Relaxed structures from a DFT study of interstitial Ar in In2O3 (Ia-3)

They can include metastable forms and reference structures, such as a clean host or a free molecule. Learned potentials proposed many of the starting structures, and made any amorphous part.

A periodic cell (ArIn64O96, charge +3, atomic moments summing to 2.6 μB), relaxed in r2SCAN:
161
Lattice="-10.1568 -10.1568 0 -10.1568 0 -10.1568 0 -10.1568 -10.1568" pbc="T T T"
O -11.548 -11.498 -19.393
O -14.26 -13.822 -18.976
O -16.574 -16.212 -18.9
In -13.043 -15.249 -17.782
In -12.374 -10.165 -17.847
In -15.251 -12.741 -17.444
O -8.653 -8.751 -16.967
O -16.595 -14.283 -16.664
O -11.568 -11.887 -16.739
O -13.888 -11.155 -16.669
O -16.157 -18.924 -16.575
O -14.263 -16.679 -16.587
O -11.619 -8.775 -16.284
O -18.882 -16.583 -16.232
O -13.86 -13.937 -16.198
Ar -9.409 -10.904 -15.98
In -12.687 -17.46 -15.259
In -15.249 -15.27 -15.247
In -17.769 -13.059 -15.243
In -15.215 -10.157 -15.232
In -7.547 -7.94 -15.243
In -10.16 -5.098 -15.235
In -12.814 -12.474 -15.12
In -11.004 -9.317 -14.391
O -13.782 -18.995 -14.268
O -16.657 -16.577 -14.259
O -13.59 -8.888 -14.276
O -11.578 -13.929 -14.238
O -11.116 -6.715 -13.963
O -11.124 -16.692 -13.916
O -16.203 -13.823 -13.899
O -14.313 -11.592 -13.86
O -9.111 -8.695 -13.853
O -13.89 -16.22 -13.828
O -18.98 -14.311 -13.822
O -8.818 -14.315 -13.843
O -8.428 -11.661 -13.828
O -11.541 -11.209 -13.77
O -6.389 -9.161 -13.815
In -15.191 -17.772 -13.032
In -10.15 -12.77 -13.016
In -12.361 -15.282 -12.692
In -17.406 -15.229 -12.7
In -2.856 -10.181 -12.705
In -12.363 -5.099 -12.699
In -13.148 -10.262 -12.573
In -7.843 -10.044 -12.579
In -10.134 -17.785 -12.379
In -5.067 -12.705 -12.351
In -15.277 -12.739 -12.325
In -10.056 -7.497 -12.246
O -11.429 -9.2 -11.797
O -11.477 -19.348 -11.61
O -8.806 -16.21 -11.6
O -13.89 -14.279 -11.588
O -16.569 -11.127 -11.577
O -11.133 -13.817 -11.496
O -19.326 -11.595 -11.499
O -9.16 -11.59 -11.504
O -6.379 -11.121 -11.535
O -4.096 -8.751 -11.502
O -14.248 -8.745 -11.496
O -6.038 -6.513 -11.502
O -8.77 -5.99 -11.536
O -11.12 -3.676 -11.517
O -11.564 -16.583 -11.14
O -16.671 -13.906 -11.11
O -6.493 -13.899 -11.133
O -13.857 -11.547 -11.066
O -3.636 -11.51 -11.13
O -8.724 -8.783 -11.08
O -11.571 -6.42 -11.145
In -7.611 -17.429 -10.168
In -15.229 -15.244 -10.163
In -10.146 -15.223 -10.189
In -17.776 -12.35 -10.155
In -10.158 -10.155 -10.177
In -12.695 -7.952 -10.176
In -2.543 -7.955 -10.201
In -15.229 -5.087 -10.164
In -12.7 -2.898 -10.179
In -12.693 -13.068 -10.149
In -7.575 -12.366 -10.142
In -15.245 -10.16 -10.141
In -5.046 -10.17 -10.144
In -7.578 -7.248 -10.116
In -10.156 -5.064 -10.148
O -8.728 -13.877 -9.202
O -11.57 -11.492 -9.233
O -16.622 -8.801 -9.215
O -6.493 -8.822 -9.189
O -13.799 -6.425 -9.207
O -3.647 -6.425 -9.198
O -8.722 -3.738 -9.19
O -9.194 -16.613 -8.856
O -11.127 -8.731 -8.891
O -14.283 -13.802 -8.826
O -16.202 -11.594 -8.815
O -6.032 -11.588 -8.799
O -8.809 -11.118 -8.765
O -13.876 -9.195 -8.752
O -0.996 -8.739 -8.848
O -9.19 -6.5 -8.823
O -11.515 -4.138 -8.77
O -11.494 -14.268 -8.741
O -3.739 -9.183 -8.735
O -6.41 -6.034 -8.722
O -8.82 -0.946 -8.692
In -10.149 -12.702 -7.979
In -15.214 -7.615 -7.975
In -5.087 -7.623 -7.987
In -10.177 -2.6 -8.042
In -7.95 -15.221 -7.66
In -17.349 -10.14 -7.678
In -2.911 -5.039 -7.658
In -12.351 -10.174 -7.637
In -7.255 -10.167 -7.623
In -7.967 -5.079 -7.617
In -0.114 -7.501 -7.393
In -10.149 -7.633 -7.3
In -5.081 -2.541 -7.27
O -13.894 -11.145 -6.517
O -8.792 -9.195 -6.521
O -4.169 -6.459 -6.466
O -11.496 -6.062 -6.527
O -1.376 -6.002 -6.513
O -6.422 -4.114 -6.514
O -9.197 -13.844 -6.426
O -11.121 -11.601 -6.443
O -6.002 -8.746 -6.412
O -9.214 -3.613 -6.415
O -11.559 -8.836 -6.09
O -8.721 -6.422 -6.066
O -6.468 -11.507 -6.039
O -3.661 -3.746 -6.046
O -6.544 -1.34 -6.023
In -2.66 -7.167 -5.181
In -12.683 -12.38 -5.087
In -10.138 -10.177 -5.097
In -7.598 -7.965 -5.094
In -10.166 -5.11 -5.099
In -5.096 -5.071 -5.08
In -7.559 -2.966 -5.059
In -5.05 -0.023 -5.07
O -8.712 -11.522 -4.115
O -6.484 -6.44 -4.115
O -1.429 -3.814 -4.11
O -9.144 -8.756 -3.755
O -11.48 -11.17 -3.678
O -3.74 -6.068 -3.665
O -6.022 -3.694 -3.721
O -4.097 -1.449 -3.741
O -6.342 -9.188 -3.649
In -10.142 -12.716 -2.885
In -5.058 -7.62 -2.871
In -7.934 -10.165 -2.553
In -7.261 -5.102 -2.535
O -3.733 -4.13 -1.437
O -6.029 -6.516 -1.346
O -8.709 -8.82 -0.981
In -10.135 -10.15 -0.03

A periodic cell (ArIn32O48, charge +1, atomic moments summing to 0.9 μB), relaxed in r2SCAN:
81
Lattice="0 0 -10.1568 0 10.1568 0 10.1568 0 0" pbc="T T T"
In 7.578 2.164 -10.097
In 2.554 2.766 -10.054
In 5.095 5.05 -10.087
In 10.078 5.114 -10.125
In 7.574 7.264 -10.116
In 5.051 10.123 -10.131
In 10.146 10.114 -10.064
O 6.514 3.716 -9.169
O 3.64 1.274 -9.146
O 1.445 6.406 -9.094
O 8.705 8.779 -9.129
O 0.968 3.644 -8.914
O 9.165 1.405 -8.785
O 6.062 6.474 -8.764
O 4.096 8.703 -8.797
O 6.391 0.935 -8.704
O 3.742 4.043 -8.688
O 8.805 6.026 -8.7
O 1.327 9.146 -8.698
In 5.087 2.496 -7.923
In 10.137 7.585 -7.931
In 2.21 5.051 -7.598
In 7.281 5.065 -7.586
In 2.877 10.092 -7.589
In 7.929 10.116 -7.583
In 10.146 2.496 -7.274
In 5.085 7.611 -7.257
O 1.332 0.927 -6.512
O 8.819 4.061 -6.516
O 3.747 6.035 -6.502
O 6.406 9.166 -6.457
O 4.105 1.394 -6.405
O 6.051 3.634 -6.423
O 0.957 6.458 -6.416
O 9.156 8.661 -6.397
O 1.412 3.686 -6.073
O 8.718 1.285 -6.034
O 6.526 6.401 -6.022
O 3.649 8.802 -6.026
In 2.538 2.166 -5.106
In 7.571 2.829 -5.11
In 10.13 5.041 -5.097
In 5.104 5.074 -5.094
In 2.53 7.261 -5.112
In 10.147 10.031 -5.111
In 5.051 10.139 -5.055
In 7.622 7.921 -5.027
O 6.465 1.324 -4.075
O 3.701 3.779 -4.141
O 8.761 6.362 -4.083
O 1.416 8.732 -4.074
O 0.855 1.26 -3.775
O 9.106 3.556 -3.762
O 4.204 6.621 -3.779
O 1.394 5.991 -3.734
O 6.032 8.723 -3.729
O 3.67 0.998 -3.641
O 6.399 4.085 -3.639
O 8.802 9.147 -3.602
In 5.029 2.561 -2.866
In 0.039 7.524 -2.794
Ar 1.515 3.511 -2.667
In 7.937 5.04 -2.534
In 3.144 5.368 -2.509
In 2.149 10.126 -2.533
In 7.182 10.094 -2.54
In 9.699 2.098 -2.344
In 5.141 7.659 -2.145
O 6.399 5.973 -1.409
O 3.704 9.209 -1.423
O 8.634 0.749 -1.262
O 5.98 1.454 -1.318
O 3.946 3.698 -1.301
O 1.427 5.847 -1.311
O 9.036 6.499 -1.32
O 0.934 8.775 -1.301
O 1.272 1.42 -0.971
O 8.838 3.621 -1.01
O 6.482 8.812 -0.919
O 3.873 6.53 -0.837
In 2.507 7.919 -0.009

A periodic cell (ArIn32O48, charge +1, atomic moments summing to 0.9 μB), relaxed in r2SCAN:
81
Lattice="0 0 -10.1568 0 10.1568 0 10.1568 0 0" pbc="T T T"
In 5.099 5.046 -10.136
In 2.501 8.004 -10.123
O 8.711 8.829 -9.277
O 3.688 1.378 -9.188
O 6.542 3.72 -9.176
O 1.446 6.414 -9.233
O 9.223 1.444 -8.865
O 1.016 3.682 -8.856
O 6.079 6.525 -8.863
O 4.182 8.746 -8.859
O 8.854 6.063 -8.793
O 1.346 9.228 -8.785
O 6.439 0.969 -8.731
O 3.776 4.119 -8.723
In 0.078 7.597 -8.074
In 5.104 2.555 -7.96
In 2.896 0.024 -7.677
In 8.002 0.049 -7.681
In 7.35 5.039 -7.677
In 2.258 5.12 -7.636
In 0.054 2.559 -7.332
In 5.129 7.618 -7.326
O 9.42 8.873 -6.626
O 1.377 1.012 -6.55
O 8.892 4.092 -6.549
O 3.827 6.065 -6.497
O 1.056 6.541 -6.467
O 4.134 1.447 -6.436
O 6.104 3.616 -6.412
O 6.542 9.134 -6.419
O 6.629 6.373 -6.165
O 3.662 8.83 -6.212
O 8.754 1.346 -6.089
O 1.519 3.748 -6.103
In 8.048 7.816 -5.552
In 5.084 0.035 -5.187
In 0.045 0.076 -5.099
In 2.577 2.215 -5.106
In 7.678 2.869 -5.105
In 0.145 5.038 -5.125
In 5.12 5.038 -5.12
In 2.654 7.342 -5.059
O 8.941 6.38 -4.28
O 1.42 8.849 -4.165
O 6.529 1.228 -4.123
O 3.708 3.726 -4.136
O 1.013 1.453 -3.775
O 9.241 3.643 -3.767
O 8.747 9.164 -3.822
O 6.486 4.068 -3.677
O 1.436 6.074 -3.686
O 4.17 6.406 -3.699
O 4.476 8.853 -3.672
O 3.754 1.054 -3.633
Ar 6.691 7.326 -3.536
In 0.044 7.613 -2.958
In 5.114 2.545 -2.878
In 7.385 0.071 -2.555
In 2.905 5.039 -2.572
In 2.238 10.148 -2.587
In 8.013 5.022 -2.547
In 0.066 2.552 -2.224
In 4.823 7.632 -1.939
O 8.881 0.998 -1.471
O 1.359 4.118 -1.46
O 6.408 5.972 -1.363
O 9.171 6.5 -1.444
O 0.952 8.73 -1.403
O 6.12 1.462 -1.344
O 4.127 3.647 -1.344
O 6.474 8.837 -1.156
O 3.638 9.299 -1.245
O 1.457 1.349 -1
O 8.772 3.738 -0.981
O 3.555 6.375 -0.888
In 0.025 0.013 -0.06
In 7.615 7.275 -0.066
In 5.114 0.056 -0.003
In 7.664 2.22 -0.011
In 2.558 2.885 -0.016
In 0.031 5.085 -0.048

A periodic cell (ArIn32O48), relaxed in r2SCAN:
81
Lattice="0 0 -10.1568 0 10.1568 0 10.1568 0 0" pbc="T T T"
In 2.543 2.879 -10.141
In 0.082 5.122 -10.127
In 5.047 10.082 -10.119
In 10.151 10.125 -10.145
In 7.821 2.177 -9.871
O 3.644 1.328 -9.164
O 6.536 3.735 -9.172
O 1.447 6.434 -9.164
O 8.725 8.809 -9.168
O 6.043 6.499 -8.844
O 4.084 8.715 -8.807
O 6.459 0.962 -8.737
O 9.321 1.322 -8.669
O 1.039 3.651 -8.747
O 3.765 4.12 -8.743
O 8.835 6.077 -8.725
O 1.343 9.172 -8.723
In 5.076 2.535 -7.981
In 10.153 7.633 -7.929
In 2.85 0.009 -7.607
In 2.22 5.08 -7.614
In 7.285 5.101 -7.622
In 7.982 10.146 -7.571
In 5.082 7.628 -7.3
In 0.026 2.575 -7.213
O 1.313 0.968 -6.466
O 6.026 3.67 -6.486
O 8.838 4.141 -6.492
O 3.727 6.078 -6.528
O 6.397 9.234 -6.524
O 4.089 1.438 -6.431
O 0.99 6.517 -6.422
O 9.194 8.774 -6.392
O 6.511 6.493 -6.118
O 3.645 8.821 -6.069
O 8.693 1.396 -5.99
O 1.446 3.764 -6.007
In 5.038 5.115 -5.163
In 5.065 0.012 -5.115
In 2.493 2.18 -5.093
In 7.575 2.962 -5.075
In 0.037 5.096 -5.074
In 2.528 7.313 -5.076
In 7.586 8.028 -5.105
In 10.105 0.057 -5.027
O 8.838 6.571 -4.245
O 6.399 1.443 -4.107
O 3.659 3.704 -4.123
O 1.388 8.85 -4.115
O 6.54 4.45 -3.961
O 3.593 0.844 -3.759
O 4.085 6.518 -3.758
O 6.021 8.75 -3.76
O 0.911 1.47 -3.688
O 9.182 3.766 -3.64
O 1.352 6.073 -3.648
O 8.765 9.25 -3.614
In 4.797 2.345 -2.907
In 0.015 7.669 -2.905
In 7.98 5.372 -2.748
In 2.901 5.087 -2.551
In 7.198 0.011 -2.497
In 2.135 10.138 -2.509
In 5.06 7.622 -2.207
In 10.152 2.587 -2.121
Ar 6.849 3.318 -1.766
O 5.71 1.125 -1.466
O 6.426 6.072 -1.46
O 4.093 3.628 -1.35
O 1.408 4.136 -1.415
O 9.198 6.501 -1.384
O 3.668 9.125 -1.432
O 8.719 0.976 -1.32
O 0.928 8.716 -1.32
O 3.664 6.398 -0.966
O 1.413 1.324 -0.943
O 6.492 8.756 -0.948
O 9.043 3.612 -0.625
In 5.081 5.082 -0.004
In 7.628 7.261 0.001
In 2.534 7.941 -0.004

A periodic cell (ArIn32O48, charge +3, net moment 1 μB), relaxed in HSE06:
81
Lattice="0 0 -10.1568 0 10.1568 0 10.1568 0 0" pbc="T T T"
In 5.08 0.008 -10.148
In 2.555 2.931 -10.142
O 3.677 1.365 -9.228
O 6.483 3.755 -9.216
O 1.43 6.432 -9.232
O 8.745 8.838 -9.228
O 9.119 1.448 -8.92
O 0.932 3.716 -8.872
O 6.395 0.999 -8.766
O 3.715 4.125 -8.752
O 8.788 6.039 -8.792
O 6.029 6.515 -8.829
O 4.119 8.723 -8.836
O 1.334 9.218 -8.744
In 0.001 7.553 -8.097
In 5.053 2.562 -8.005
In 7.897 0.021 -7.701
In 2.177 5.092 -7.655
In 7.223 5.125 -7.669
In 2.984 10.149 -7.715
In 10.013 2.679 -7.416
In 5.062 7.612 -7.292
O 1.473 1.362 -6.852
O 8.787 8.416 -6.585
O 5.978 3.689 -6.476
O 8.755 4.17 -6.531
O 3.721 6.035 -6.545
O 6.418 9.166 -6.52
O 4.114 1.409 -6.43
O 0.934 6.525 -6.447
O 8.709 1.386 -6.164
O 1.404 3.739 -6.099
O 6.436 6.394 -6.046
O 3.632 8.819 -6.05
Ar 0.75 9.405 -5.867
In 7.491 2.994 -5.19
In 5.09 0.008 -5.096
In 2.586 2.259 -5.09
In 5.034 5.073 -5.103
In 10.139 5.066 -5.103
In 2.601 7.171 -5.117
In 7.475 7.85 -4.969
In 9.303 0.844 -4.264
O 6.728 1.265 -4.152
O 3.651 3.759 -4.111
O 8.706 6.348 -4.076
O 9.193 3.438 -3.842
O 3.807 1.036 -3.664
O 1.046 1.446 -3.727
O 6.403 4.091 -3.682
O 1.316 6.042 -3.701
O 4.115 6.476 -3.746
O 1.741 8.683 -3.75
O 5.984 8.737 -3.712
O 8.768 9.102 -3.662
In 5.098 2.578 -2.866
In 10.134 7.567 -2.853
In 2.89 5.101 -2.548
In 7.911 5.054 -2.534
In 2.302 0.142 -2.433
In 7.161 10.077 -2.446
In 5.028 7.598 -2.18
In 0.075 2.663 -2.119
O 8.886 0.96 -1.679
O 6.061 1.428 -1.361
O 4.102 3.671 -1.355
O 1.362 4.175 -1.421
O 6.399 6.05 -1.441
O 9.155 6.502 -1.352
O 0.986 8.75 -1.374
O 3.758 9.222 -1.394
O 8.725 3.75 -1.018
O 3.638 6.439 -0.986
O 1.418 1.399 -0.943
O 6.464 8.791 -0.935
In 7.577 2.243 -0.056
In 10.147 0.015 -0.046
In 5.057 5.097 -0.014
In 10.146 5.119 -0.037
In 7.591 7.262 -0.011
In 2.54 7.976 -0.019

A periodic cell (ArIn32O48, charge +2, net moment 2 μB), relaxed in HSE06:
81
Lattice="0 0 -10.1568 0 10.1568 0 10.1568 0 0" pbc="T T T"
In 2.545 2.916 -10.156
O 3.68 1.376 -9.232
O 6.485 3.764 -9.221
O 1.429 6.437 -9.226
O 8.726 8.847 -9.185
O 9.119 1.463 -8.91
O 0.938 3.727 -8.878
O 6.389 1.016 -8.778
O 8.786 6.037 -8.805
O 6.028 6.527 -8.824
O 4.13 8.736 -8.839
O 3.715 4.136 -8.747
O 1.347 9.22 -8.706
In -0.001 7.558 -8.089
In 5.055 2.579 -8.007
In 2.998 0.008 -7.708
In 7.878 0.024 -7.712
In 7.226 5.134 -7.667
In 2.18 5.111 -7.643
In 10.022 2.692 -7.422
In 5.055 7.621 -7.281
O 1.496 1.39 -6.904
O 8.8 8.343 -6.564
O 5.987 3.698 -6.473
O 8.751 4.166 -6.533
O 3.7 6.061 -6.51
O 6.437 9.183 -6.503
O 4.131 1.431 -6.431
O 0.932 6.52 -6.449
O 8.689 1.386 -6.185
O 1.399 3.728 -6.103
O 3.668 8.838 -6.069
O 6.432 6.402 -6.048
Ar 0.761 9.429 -5.95
In 7.493 2.999 -5.163
In 5.091 0.013 -5.089
In 2.586 2.245 -5.102
In 5.026 5.078 -5.103
In 10.137 5.064 -5.104
In 2.578 7.23 -5.051
In 7.48 7.845 -4.954
In 9.366 0.755 -4.367
O 6.685 1.276 -4.155
O 3.661 3.735 -4.117
O 8.721 6.36 -4.078
O 1.025 1.45 -3.76
O 9.177 3.47 -3.833
O 3.778 1.011 -3.669
O 6.397 4.102 -3.669
O 1.319 5.916 -3.703
O 4.133 6.456 -3.728
O 1.726 8.568 -3.735
O 5.988 8.735 -3.703
O 8.762 9.113 -3.645
In 5.079 2.563 -2.876
In 0.093 7.573 -2.856
In 2.244 0.001 -2.515
In 2.893 5.086 -2.548
In 7.927 5.078 -2.542
In 7.176 10.095 -2.449
In 5.015 7.604 -2.175
In 0.062 2.641 -2.136
O 8.85 0.985 -1.597
O 6.046 1.434 -1.37
O 4.104 3.673 -1.355
O 1.361 4.151 -1.416
O 6.406 6.065 -1.434
O 9.178 6.521 -1.37
O 3.752 9.213 -1.39
O 0.916 8.771 -1.258
O 1.435 1.383 -0.993
O 8.726 3.766 -1.023
O 3.63 6.437 -0.969
O 6.474 8.806 -0.933
In 7.582 2.25 -0.072
In 10.155 5.127 -0.053
In 0.001 0.041 -0.018
In 5.069 0.018 -0.01
In 5.055 5.106 -0.013
In 7.605 7.274 -0.02
In 2.525 7.993 -0.012

A periodic cell (ArIn32O48, charge +1, net moment 1 μB), relaxed in HSE06:
81
Lattice="0 0 -10.1568 0 10.1568 0 10.1568 0 0" pbc="T T T"
In 5.078 5.047 -10.151
In 7.615 7.239 -10.151
In 2.546 2.847 -10.138
In 2.556 7.932 -10.142
In 0.012 10.099 -10.128
In 5.034 10.064 -10.113
In 7.646 1.937 -9.872
O 3.637 1.302 -9.154
O 6.523 3.636 -9.175
O 8.731 8.77 -9.167
O 1.469 6.421 -9.15
O 0.982 3.62 -8.8
O 8.842 6.043 -8.755
O 6.057 6.434 -8.835
O 4.096 8.681 -8.789
O 9.255 1.264 -8.664
O 3.733 4.081 -8.742
O 1.351 9.147 -8.718
O 6.384 0.845 -8.633
In 5.049 2.506 -7.952
In 0.002 7.606 -7.922
In 7.301 5.043 -7.63
In 2.21 5.052 -7.61
In 2.862 10.126 -7.587
In 7.988 10.088 -7.53
In 5.091 7.587 -7.282
In 0.007 2.523 -7.229
O 1.327 0.948 -6.461
O 6.036 3.64 -6.482
O 8.836 4.097 -6.455
O 3.73 6.041 -6.526
O 6.404 9.186 -6.477
O 4.093 1.395 -6.405
O 0.996 6.475 -6.424
O 9.211 8.743 -6.387
O 6.521 6.443 -6.099
O 8.706 1.358 -5.97
O 1.447 3.714 -6.043
O 3.663 8.788 -6.049
In 5.032 5.07 -5.164
In 2.525 2.155 -5.08
In 7.575 2.913 -5.076
In 0.068 5.047 -5.066
In 2.541 7.277 -5.079
In 7.59 8.019 -5.107
In 5.067 10.14 -5.078
In 10.129 0.02 -5.028
O 8.875 6.572 -4.292
O 6.429 1.408 -4.056
O 3.669 3.674 -4.097
O 1.415 8.822 -4.103
O 6.483 4.332 -3.913
O 4.098 6.487 -3.755
O 3.657 0.872 -3.686
O 0.946 1.432 -3.704
O 1.367 6.045 -3.65
O 6.04 8.732 -3.725
O 9.196 3.788 -3.566
O 8.789 9.213 -3.608
In 4.908 2.374 -2.859
In 7.879 5.472 -2.885
In 0.043 7.642 -2.906
In 2.918 5.062 -2.554
In 2.161 10.114 -2.513
In 7.232 10.13 -2.484
In 0.053 2.537 -2.155
In 5.046 7.606 -2.198
Ar 7.171 3.397 -1.682
O 6.415 6.073 -1.473
O 1.389 4.113 -1.414
O 9.17 6.418 -1.424
O 3.69 9.127 -1.412
O 8.753 0.97 -1.323
O 5.882 1.221 -1.33
O 4.125 3.615 -1.341
O 0.945 8.688 -1.314
O 1.417 1.306 -0.954
O 3.661 6.377 -0.963
O 6.488 8.75 -0.938
O 9.21 3.405 -0.266
In 0.123 5.198 -0.015

A periodic cell (ArIn32O48), relaxed in HSE06:
81
Lattice="0 0 -10.1568 0 10.1568 0 10.1568 0 0" pbc="T T T"
In 0.007 0.006 -10.155
O 3.981 1.486 -9.545
O 6.489 3.758 -9.219
O 1.406 6.492 -9.214
O 8.748 8.845 -9.197
O 3.631 4.108 -8.858
O 6.492 0.949 -8.758
O 9.17 1.46 -8.811
O 6.005 6.52 -8.841
O 4.112 8.745 -8.774
O 0.609 3.985 -8.668
O 8.737 6.126 -8.735
O 1.351 9.169 -8.703
Ar 1.785 1.788 -8.377
In 5.081 2.494 -8.045
In 10.137 7.621 -7.96
In 2.117 5.079 -7.668
In 7.206 5.108 -7.655
In 7.981 0 -7.616
In 2.9 9.861 -7.406
In 9.86 2.757 -7.262
In 5.091 7.571 -7.258
O 4.11 1.306 -6.532
O 5.989 3.62 -6.48
O 3.683 5.988 -6.543
O 6.432 9.166 -6.512
O 8.659 4.242 -6.4
O 0.944 6.489 -6.404
O 9.16 8.73 -6.411
O 1.49 0.615 -6.182
O 8.746 1.389 -6.05
O 1.306 3.631 -6.052
O 6.46 6.398 -6.051
O 3.761 8.659 -5.921
In 2.495 2.117 -5.083
In 7.571 2.905 -5.071
In 5.025 5.024 -5.139
In 2.509 7.205 -5.055
In 7.607 7.935 -5.088
In 5.115 10.142 -5.09
In 10.143 5.073 -5.047
In 10.123 10.125 -5.006
O 6.521 1.321 -4.157
O 3.621 3.682 -4.174
O 8.726 6.426 -4.094
O 1.428 8.737 -4.038
O 4.112 6.458 -3.765
O 3.758 0.943 -3.674
O 0.949 1.404 -3.671
O 9.167 3.651 -3.729
O 6.398 4.112 -3.703
O 6.069 8.725 -3.736
O 1.322 6.005 -3.642
O 8.806 9.166 -3.643
In 5.109 2.508 -2.958
In 0.001 7.614 -2.864
In 2.905 5.09 -2.592
In 7.936 5.074 -2.556
In 7.3 0.001 -2.548
In 2.203 10.135 -2.541
In 0 2.546 -2.182
In 5.075 7.606 -2.228
O 4.245 3.76 -1.503
O 8.846 0.965 -1.414
O 6.125 1.427 -1.425
O 1.392 4.109 -1.415
O 6.427 6.069 -1.437
O 9.167 6.519 -1.357
O 3.753 9.159 -1.433
O 0.965 8.747 -1.318
O 1.462 1.349 -0.993
O 8.731 3.752 -1.003
O 3.651 6.432 -0.998
O 6.521 8.805 -0.997
In 2.763 2.895 -0.305
In 7.623 2.202 -0.026
In 5.073 5.116 -0.02
In 10.126 5.156 -0.04
In 7.614 7.299 -0.005
In 2.547 7.98 -0.007
In 5.159 10.122 -0.037

A periodic cell (ArIn32O48, charge +3, net moment 1 μB), relaxed in DD-RSH-CAM:
81
Lattice="0 0 -10.1568 0 10.1568 0 10.1568 0 0" pbc="T T T"
In 5.076 0.007 -10.155
In 2.557 2.928 -10.148
O 3.681 1.363 -9.226
O 6.473 3.749 -9.214
O 1.433 6.422 -9.24
O 8.742 8.834 -9.208
O 9.114 1.444 -8.905
O 0.937 3.714 -8.862
O 6.393 1 -8.774
O 3.711 4.115 -8.761
O 8.79 6.042 -8.795
O 6.039 6.506 -8.825
O 4.126 8.72 -8.845
O 1.347 9.197 -8.753
In 0.023 7.542 -8.11
In 5.051 2.56 -8.002
In 7.883 0.025 -7.694
In 2.181 5.082 -7.652
In 7.226 5.12 -7.671
In 2.996 10.13 -7.725
In 10.018 2.684 -7.403
In 5.072 7.615 -7.296
O 1.492 1.336 -6.882
O 8.818 8.387 -6.604
O 5.984 3.694 -6.476
O 8.75 4.169 -6.523
O 3.731 6.027 -6.547
O 0.957 6.516 -6.461
O 6.406 9.184 -6.499
O 4.095 1.412 -6.434
O 8.717 1.392 -6.153
O 1.385 3.749 -6.082
O 6.44 6.404 -6.051
O 3.64 8.807 -6.071
Ar 0.741 9.415 -5.855
In 7.492 3.002 -5.185
In 5.076 0.009 -5.099
In 2.579 2.271 -5.086
In 5.04 5.077 -5.103
In 10.142 5.079 -5.102
In 2.612 7.158 -5.137
In 7.469 7.864 -4.975
In 9.29 0.858 -4.251
O 6.723 1.277 -4.144
O 3.659 3.761 -4.111
O 8.709 6.363 -4.071
O 9.185 3.444 -3.83
O 1.769 8.664 -3.776
O 3.792 1.041 -3.667
O 1.035 1.438 -3.721
O 6.405 4.095 -3.685
O 1.32 6.061 -3.699
O 4.113 6.473 -3.748
O 5.984 8.745 -3.707
O 8.762 9.113 -3.67
In 5.093 2.58 -2.868
In 10.129 7.574 -2.84
In 2.887 5.103 -2.55
In 7.913 5.059 -2.532
In 2.289 0.136 -2.427
In 7.152 10.081 -2.447
In 5.034 7.596 -2.183
In 0.071 2.662 -2.111
O 8.874 0.968 -1.673
O 6.057 1.426 -1.364
O 4.099 3.681 -1.361
O 1.362 4.169 -1.417
O 6.405 6.053 -1.431
O 9.154 6.493 -1.35
O 0.968 8.768 -1.363
O 3.748 9.217 -1.398
O 8.728 3.747 -1.014
O 3.647 6.443 -0.996
O 1.409 1.404 -0.943
O 6.459 8.791 -0.94
In 7.575 2.241 -0.051
In 10.145 0.012 -0.033
In 5.056 5.097 -0.014
In 10.146 5.113 -0.033
In 7.593 7.265 -0.008
In 2.537 7.973 -0.029

A periodic cell (ArIn32O48, charge +2), relaxed in DD-RSH-CAM:
81
Lattice="0 0 -10.1568 0 10.1568 0 10.1568 0 0" pbc="T T T"
In 5.062 0.01 -10.143
In 2.554 2.934 -10.132
O 3.696 1.382 -9.242
O 6.481 3.751 -9.226
O 1.429 6.422 -9.244
O 8.722 8.833 -9.223
O 9.134 1.435 -8.894
O 0.944 3.724 -8.863
O 6.413 0.998 -8.788
O 3.72 4.131 -8.76
O 8.787 6.049 -8.801
O 6.032 6.512 -8.827
O 4.088 8.761 -8.818
O 1.32 9.188 -8.77
In 0.018 7.557 -8.116
In 5.065 2.561 -8.011
In 7.895 0.026 -7.693
In 2.919 0.054 -7.685
In 7.242 5.114 -7.669
In 2.172 5.088 -7.646
In 0.003 2.594 -7.355
In 5.054 7.633 -7.297
O 1.589 1.376 -6.836
O 3.729 6.037 -6.552
O 8.799 8.376 -6.613
O 6.002 3.709 -6.489
O 8.772 4.134 -6.543
O 0.951 6.553 -6.469
O 6.419 9.171 -6.5
O 4.234 1.403 -6.436
O 8.696 1.373 -6.142
O 6.435 6.405 -6.054
O 3.635 8.808 -6.055
O 1.39 3.851 -6.042
Ar 0.696 9.342 -5.803
In 2.57 2.248 -5.198
In 7.505 2.995 -5.2
In 5.085 0.002 -5.101
In 5.031 5.065 -5.118
In 10.128 5.092 -5.119
In 2.603 7.165 -5.139
In 7.462 7.86 -4.975
In 9.308 0.833 -4.266
O 6.716 1.282 -4.129
O 3.652 3.731 -4.14
O 8.707 6.367 -4.077
O 9.169 3.464 -3.814
O 4.109 6.46 -3.752
O 1.769 8.652 -3.752
O 3.782 1.027 -3.682
O 1.018 1.442 -3.698
O 6.4 4.092 -3.699
O 1.313 6.061 -3.693
O 5.982 8.739 -3.703
O 8.747 9.109 -3.647
In 5.079 2.567 -2.892
In 10.134 7.571 -2.836
In 2.881 5.084 -2.571
In 7.912 5.045 -2.543
In 2.288 0.148 -2.435
In 7.141 10.086 -2.438
In 5.021 7.595 -2.185
In 0.071 2.659 -2.115
O 8.857 0.972 -1.647
O 6.044 1.428 -1.363
O 4.095 3.682 -1.374
O 1.361 4.167 -1.418
O 6.401 6.048 -1.441
O 9.149 6.486 -1.355
O 0.962 8.775 -1.366
O 3.74 9.216 -1.397
O 8.729 3.746 -1.011
O 3.637 6.444 -0.996
O 1.41 1.407 -0.936
O 6.44 8.786 -0.937
In 10.142 0.015 -0.029
In 7.59 2.23 -0.048
In 5.054 5.096 -0.018
In 10.143 5.105 -0.026
In 7.585 7.263 -0.015
In 2.532 7.986 -0.016
